Relaxed structures: Ga4S3Te3

Sheets with different numbers of (100) layers were taken from layered Ga4S3Te3, stacked as in the bulk. Indices refer to the conventional cell of the ordered crystal (Cm). Each sheet stands free in vacuum, and its atoms and in-plane lattice relaxed.

Ga4S3Te3 (Cm), relaxed in r2SCAN+D3(BJ) (our DFT code):
{"group": "Cm", "cell": {"a": 19.991, "b": 3.65, "c": 7.023, "beta": 99.66}, "sites": [["Ga", "2a", 0.0692, 0, 0.7503], ["Ga", "2a", 0.1306, 0.5, 0.2212], ["Ga", "2a", 0.4064, 0.5, 0.331], ["Ga", "2a", 0.4092, 0, 0.842], ["S", "2a", 0.1362, 0.5, 0.8931], ["S", "2a", 0.1784, 0, 0.3678], ["S", "2a", 0.4874, 0.5, 0.9428], ["Te", "2a", 0.0163, 0.5, 0.4363], ["Te", "2a", 0.3328, 0, 0.1087], ["Te", "2a", 0.3334, 0.5, 0.6068]]}

Ga4S3Te3 (Cm), relaxed in rVV10 (our DFT code):
{"group": "Cm", "cell": {"a": 19.925, "b": 3.711, "c": 7.215, "beta": 100.1}, "sites": [["Ga", "2a", 0.0705, 0, 0.7494], ["Ga", "2a", 0.1343, 0.5, 0.2154], ["Ga", "2a", 0.4025, 0.5, 0.3332], ["Ga", "2a", 0.4081, 0, 0.8479], ["S", "2a", 0.1409, 0.5, 0.8914], ["S", "2a", 0.1821, 0, 0.3666], ["S", "2a", 0.4888, 0.5, 0.9466], ["Te", "2a", 0.0164, 0.5, 0.4349], ["Te", "2a", 0.3275, 0, 0.1051], ["Te", "2a", 0.3289, 0.5, 0.6094]]}

Ga4S3Te3 (Cm), relaxed in LDA (CP2K):
{"group": "Cm", "cell": {"a": 19.359, "b": 3.617, "c": 6.928, "beta": 99.61}, "sites": [["Ga", "2a", 0.0902, 0.5, 0.1573], ["Ga", "2a", 0.0958, 0, 0.6762], ["Ga", "2a", 0.3703, 0, 0.7753], ["Ga", "2a", 0.4274, 0.5, 0.2516], ["S", "2a", 0.0109, 0, 0.0514], ["S", "2a", 0.3186, 0.5, 0.6251], ["S", "2a", 0.3591, 0, 0.1042], ["Te", "2a", 0.1698, 0, 0.3948], ["Te", "2a", 0.1733, 0.5, 0.8992], ["Te", "2a", 0.4845, 0, 0.5648]]}

A sheet of Ga4S3Te3 (Cm), 1 layer, relaxed in r2SCAN+D3(BJ) (our DFT code):
10
Lattice="7.2832 0 0 0 3.6154 0 0 0 19.9561" pbc="T T F"
S 5.503 0 6.568
Ga 6.666 1.808 7.034
S 1.569 1.808 7.38
Ga 2.084 0 8.922
Te 4.012 1.808 9.875
S 0.242 0 10.294
Ga 0.626 1.808 11.873
Ga 4.277 0 11.994
Te 2.065 0 13.415
Te 5.731 1.808 13.371

A sheet of Ga4S3Te3 (Cm), 1 layer, relaxed in rVV10 (our DFT code):
10
Lattice="7.4102 0 0 0 3.6776 0 0 0 19.9561" pbc="T T F"
S 5.578 0 6.529
Ga 6.774 1.839 6.983
S 1.591 1.839 7.317
Ga 2.123 0 8.897
Te 4.123 1.839 9.841
S 0.237 0 10.292
Ga 0.621 1.839 11.907
Ga 4.354 0 12.02
Te 2.11 0 13.487
Te 5.836 1.839 13.453

A sheet of Ga4S3Te3 (Cm), 1 layer, relaxed in LDA (CP2K):
10
Lattice="7.1435 0 0 0 3.5779 0 0 0 19.9561" pbc="T T F"
S 5.29 0 6.657
Ga 6.455 1.789 7.156
S 1.515 1.789 7.396
Ga 2.062 0 8.905
Te 4 1.789 9.844
S 0.216 0 10.27
Ga 0.638 1.789 11.82
Ga 4.246 0 11.938
Te 2.061 0 13.373
Te 5.664 1.789 13.366

A sheet of Ga4S3Te3 (Cm), 2 layers, relaxed in r2SCAN+D3(BJ) (our DFT code):
20
Lattice="7.2939 0 0 0 3.6129 0 0 0 29.7649" pbc="T T F"
S 5.652 0 6.581
Ga 6.821 1.806 7.035
S 1.716 1.806 7.368
Ga 2.216 0 8.916
Te 4.132 1.806 9.889
S 0.358 0 10.266
Ga 0.746 1.806 11.847
Ga 4.382 0 12.011
Te 2.156 0 13.406
Te 5.872 1.806 13.361
S 3.598 1.806 16.547
Ga 4.81 0 16.882
S 7.008 0 17.146
Ga 0.212 1.806 18.703
Te 2.119 0 19.687
S 5.655 1.806 20.072
Ga 6.032 0 21.654
Ga 2.381 1.806 21.798
Te 3.853 0 23.158
Te 0.167 1.806 23.212

A sheet of Ga4S3Te3 (Cm), 2 layers, relaxed in rVV10 (our DFT code):
20
Lattice="7.4349 0 0 0 3.6774 0 0 0 29.7649" pbc="T T F"
S 5.742 0 6.559
Ga 6.948 1.839 6.988
S 1.744 1.839 7.3
Ga 2.255 0 8.888
Te 4.239 1.839 9.864
S 0.346 0 10.251
Ga 0.726 1.839 11.868
Ga 4.443 0 12.049
Te 5.982 1.839 13.439
Te 2.175 0 13.483
S 3.662 1.839 16.507
Ga 4.905 0 16.855
S 7.148 0 17.078
Ga 0.236 1.839 18.676
Te 2.213 0 19.655
S 5.768 1.839 20.062
Ga 6.141 0 21.681
Ga 2.437 1.839 21.824
Te 3.944 0 23.235
Te 0.185 1.839 23.279

A sheet of Ga4S3Te3 (Cm), 2 layers, relaxed in LDA (CP2K):
20
Lattice="7.1646 0 0 0 3.578 0 0 0 29.7649" pbc="T T F"
S 5.435 0 6.821
Ga 6.613 1.789 7.29
S 1.653 1.789 7.509
Ga 2.177 0 9.03
Te 4.094 1.789 10.002
S 0.304 0 10.359
Ga 0.714 1.789 11.912
Ga 4.317 0 12.103
Te 2.108 0 13.499
Te 5.785 1.789 13.492
S 3.457 1.789 16.419
Ga 4.642 0 16.911
S 6.86 0 17.044
Ga 0.252 1.789 18.558
Te 2.178 0 19.523
S 5.564 1.789 19.922
Ga 5.98 0 21.477
Ga 2.425 1.789 21.611
Te 3.859 0 23.023
Te 0.233 1.789 23.035
